Relaxed structures: ZnO

Biaxial strain was applied to ZnO in the (110) plane. Positive strain is tensile. The atoms and the rest of the lattice relaxed, so that the only stress is the imposed one.

ZnO (F-43m), -1.5% biaxial strain in the (110) plane, relaxed in PBEsol (VASP):
{"group": "Imm2", "cell": {"a": 3.175, "b": 3.274, "c": 4.49}, "sites": [["O", "2b", 0, 0.5, 0.7539], ["Zn", "2a", 0, 0, 0.9961]]}

ZnO (F-43m), -3% biaxial strain in the (110) plane, relaxed in PBEsol (VASP):
{"group": "Imm2", "cell": {"a": 3.127, "b": 3.327, "c": 4.422}, "sites": [["O", "2b", 0, 0.5, 0.2416], ["Zn", "2a", 0, 0, 0.0084]]}

ZnO (F-43m), -4.5% biaxial strain in the (110) plane, relaxed in PBEsol (VASP):
{"group": "Imm2", "cell": {"a": 3.078, "b": 3.381, "c": 4.353}, "sites": [["O", "2b", 0, 0.5, 0.2368], ["Zn", "2a", 0, 0, 0.0132]]}

ZnO (F-43m), -4.5% biaxial strain in the (110) plane, other dimensions held, relaxed in PBEsol (VASP):
{"group": "Imm2", "cell": {"a": 3.078, "b": 3.223, "c": 4.353}, "sites": [["O", "2b", 0, 0.5, 0.243], ["Zn", "2a", 0, 0, 0.007]]}
